Relaxed structures: MnAlGe

Films of MnAlGe with (100) faces were cut to different thicknesses. Each has the bulk's composition, and bare surfaces. The in-plane lattice was held at the bulk's, and all atoms relaxed.

MnAlGe (P4/nmm), spin-polarized, relaxed in PBE (Quantum ESPRESSO):
{"group": "P4/nmm", "origin": 2, "cell": {"a": 3.892, "c": 5.921}, "sites": [["Al", "2c", 0.25, 0.25, 0.7053], ["Ge", "2c", 0.25, 0.25, 0.2784], ["Mn", "2a", 0.25, 0.75, 0]]}

The (100) surface of MnAlGe (P4/nmm), 3.9 Å film, spin-polarized, relaxed in PBE (Quantum ESPRESSO):
6
Lattice="3.8914 0 0 0 5.9218 0 0 0 14.9485" pbc="T T F"
Ge 1.946 4.418 6.151
Mn 0 0.102 6.517
Al 1.946 1.965 6.907
Al 0 3.957 8.041
Mn 1.946 5.82 8.431
Ge 0 1.504 8.798

The (100) surface of MnAlGe (P4/nmm), 5.8 Å film, spin-polarized, relaxed in PBE (Quantum ESPRESSO):
9
Lattice="3.8914 0 0 0 5.9218 0 0 0 16.897" pbc="T T F"
Ge 1.946 4.37 6.323
Al 1.946 1.754 6.47
Mn 0 5.879 6.583
Ge 0 1.634 8.449
Al 0 4.108 8.449
Mn 1.946 5.875 8.449
Mn 0 5.879 10.314
Al 1.946 1.754 10.427
Ge 1.946 4.37 10.574

The (100) surface of MnAlGe (P4/nmm), 7.8 Å film, spin-polarized, relaxed in PBE (Quantum ESPRESSO):
12
Lattice="3.8914 0 0 0 5.9218 0 0 0 18.8456" pbc="T T F"
Ge 1.946 4.455 6.311
Al 1.946 1.817 6.476
Mn 0 0.039 6.57
Al 0 4.162 8.344
Ge 0 1.681 8.449
Mn 1.946 0.018 8.529
Mn 0 5.904 10.316
Ge 1.946 4.24 10.397
Al 1.946 1.76 10.501
Mn 1.946 5.883 12.276
Al 0 4.105 12.37
Ge 0 1.467 12.534

The (100) surface of MnAlGe (P4/nmm), 9.7 Å film, spin-polarized, relaxed in PBE (Quantum ESPRESSO):
15
Lattice="3.8914 0 0 0 5.9218 0 0 0 20.7941" pbc="T T F"
Ge 1.946 4.403 6.337
Al 1.946 1.744 6.42
Mn 0 5.902 6.582
Ge 0 1.636 8.427
Al 0 4.137 8.38
Mn 1.946 5.902 8.538
Al 1.946 1.739 10.397
Ge 1.946 4.238 10.397
Mn 0 5.884 10.397
Mn 1.946 5.902 12.256
Ge 0 1.636 12.367
Al 0 4.137 12.414
Mn 0 5.902 14.212
Al 1.946 1.744 14.374
Ge 1.946 4.403 14.458
